Relaxed structures: Mo2InGaO6

In Mo2InGaO6, every Mo atom was replaced by Cr or W. Each began in the structure of Mo2InGaO6, and the atoms and the lattice relaxed within its symmetry.

Mo2InGaO6 (Pm), spin-polarized, relaxed in PBEsol (our DFT code):
{"group": "Pm", "cell": {"a": 5.327, "b": 3.18, "c": 7.713, "beta": 98.35}, "sites": [["Ga", "1b", 0.2325, 0.5, 0.1572], ["In", "1a", 0.6714, 0, 0.8635], ["Mo", "1a", 0.8163, 0, 0.3378], ["Mo", "1b", 0.1321, 0.5, 0.6724], ["O", "1a", 0.038, 0, 0.1465], ["O", "1a", 0.3405, 0, 0.6421], ["O", "1a", 0.8739, 0, 0.5989], ["O", "1b", 0.059, 0.5, 0.3966], ["O", "1b", 0.2652, 0.5, 0.9149], ["O", "1b", 0.571, 0.5, 0.27]]}

Mo2InGaO6 (Pm), spin-polarized, relaxed in BEEF-vdW (VASP):
{"group": "Pm", "cell": {"a": 5.566, "b": 3.215, "c": 8.116, "beta": 102.61}, "sites": [["Ga", "1b", 0.2349, 0.5, 0.1476], ["In", "1a", 0.6967, 0, 0.8595], ["Mo", "1a", 0.825, 0, 0.3385], ["Mo", "1b", 0.1407, 0.5, 0.6683], ["O", "1a", 0.0545, 0, 0.1568], ["O", "1a", 0.3438, 0, 0.6486], ["O", "1a", 0.8799, 0, 0.6085], ["O", "1b", 0.0515, 0.5, 0.4086], ["O", "1b", 0.203, 0.5, 0.9054], ["O", "1b", 0.5701, 0.5, 0.2582]]}

Cr2InGaO6 (Pm), spin-polarized, relaxed in BEEF-vdW (VASP) (doubtful: the cells may differ in a second way, such as a distortion that only some of them made, so their differences needn't come from the stated change):
{"group": "Pm", "cell": {"a": 4.931, "b": 3.159, "c": 7.287, "beta": 90.77}, "sites": [["Cr", "1a", 0.796, 0, 0.633], ["Cr", "1b", 0.2896, 0.5, 0.3618], ["Ga", "1a", 0.8362, 0, 0.1613], ["In", "1b", 0.3467, 0.5, 0.8687], ["O", "1a", 0.03, 0, 0.411], ["O", "1a", 0.4895, 0, 0.2562], ["O", "1a", 0.6244, 0, 0.9012], ["O", "1b", 0.0011, 0.5, 0.7169], ["O", "1b", 0.0485, 0.5, 0.1132], ["O", "1b", 0.538, 0.5, 0.5768]]}

Cr2InGaO6 (Pm), spin-polarized, relaxed in r2SCAN (our DFT code) (doubtful: the cells may differ in a second way, such as a distortion that only some of them made, so their differences needn't come from the stated change):
{"group": "Pm", "cell": {"a": 4.867, "b": 3.111, "c": 7.155, "beta": 90.92}, "sites": [["Cr", "1a", 0.7951, 0, 0.6343], ["Cr", "1b", 0.2869, 0.5, 0.3603], ["Ga", "1a", 0.8361, 0, 0.1593], ["In", "1b", 0.349, 0.5, 0.8698], ["O", "1a", 0.0264, 0, 0.4092], ["O", "1a", 0.4903, 0, 0.2557], ["O", "1a", 0.6277, 0, 0.9033], ["O", "1b", 0.0035, 0.5, 0.7179], ["O", "1b", 0.0499, 0.5, 0.1112], ["O", "1b", 0.5351, 0.5, 0.579]]}

Cr2InGaO6 (Pm), spin-polarized, relaxed in HSE06 (our DFT code) (doubtful: the cells may differ in a second way, such as a distortion that only some of them made, so their differences needn't come from the stated change):
{"group": "Pm", "cell": {"a": 4.854, "b": 3.111, "c": 7.163, "beta": 90.82}, "sites": [["Cr", "1a", 0.795, 0, 0.6343], ["Cr", "1b", 0.2881, 0.5, 0.3597], ["Ga", "1a", 0.8377, 0, 0.1611], ["In", "1b", 0.3489, 0.5, 0.8665], ["O", "1a", 0.0287, 0, 0.4098], ["O", "1a", 0.4919, 0, 0.2569], ["O", "1a", 0.6224, 0, 0.9026], ["O", "1b", 0.0014, 0.5, 0.7193], ["O", "1b", 0.0499, 0.5, 0.1117], ["O", "1b", 0.536, 0.5, 0.578]]}

Cr2InGaO6 (Pm), held on the lattice of Mo2InGaO6, spin-polarized, relaxed in PBEsol (our DFT code) (doubtful: the cells may differ in a second way, such as a distortion that only some of them made, so their differences needn't come from the stated change):
{"group": "Pm", "cell": {"a": 5.329, "b": 3.181, "c": 7.703, "beta": 98.32}, "sites": [["Cr", "1a", 0.8084, 0, 0.3234], ["Cr", "1b", 0.1304, 0.5, 0.655], ["Ga", "1b", 0.2428, 0.5, 0.1431], ["In", "1a", 0.6037, 0, 0.839], ["O", "1a", 0.0398, 0, 0.1393], ["O", "1a", 0.3323, 0, 0.6134], ["O", "1a", 0.915, 0, 0.7086], ["O", "1b", 0.3548, 0.5, 0.9084], ["O", "1b", 0.574, 0.5, 0.2561], ["O", "1b", 0.9989, 0.5, 0.4136]]}

Cr2InGaO6 (Pm), held on the lattice of Mo2InGaO6, spin-polarized, relaxed in BEEF-vdW (VASP) (doubtful: the cells may differ in a second way, such as a distortion that only some of them made, so their differences needn't come from the stated change):
{"group": "Pm", "cell": {"a": 5.564, "b": 3.215, "c": 8.114, "beta": 102.59}, "sites": [["Cr", "1a", 0.8186, 0, 0.3164], ["Cr", "1b", 0.1122, 0.5, 0.6624], ["Ga", "1b", 0.2558, 0.5, 0.1247], ["In", "1a", 0.6017, 0, 0.8339], ["O", "1a", 0.0649, 0, 0.1421], ["O", "1a", 0.3076, 0, 0.6224], ["O", "1a", 0.908, 0, 0.7224], ["O", "1b", 0.362, 0.5, 0.9056], ["O", "1b", 0.5825, 0.5, 0.2449], ["O", "1b", 0.9868, 0.5, 0.4253]]}

Cr2InGaO6 (Pm), held on the lattice of Mo2InGaO6, spin-polarized, relaxed in r2SCAN (our DFT code) (doubtful: the cells may differ in a second way, such as a distortion that only some of them made, so their differences needn't come from the stated change):
{"group": "Pm", "cell": {"a": 5.283, "b": 3.215, "c": 7.651, "beta": 95.89}, "sites": [["Cr", "1a", 0.7991, 0, 0.3252], ["Cr", "1b", 0.1368, 0.5, 0.6505], ["Ga", "1b", 0.2334, 0.5, 0.1587], ["In", "1a", 0.5936, 0, 0.8317], ["O", "1a", 0.0353, 0, 0.1369], ["O", "1a", 0.3467, 0, 0.6036], ["O", "1a", 0.9208, 0, 0.7163], ["O", "1b", 0.0012, 0.5, 0.4061], ["O", "1b", 0.3666, 0.5, 0.9132], ["O", "1b", 0.5665, 0.5, 0.2579]]}
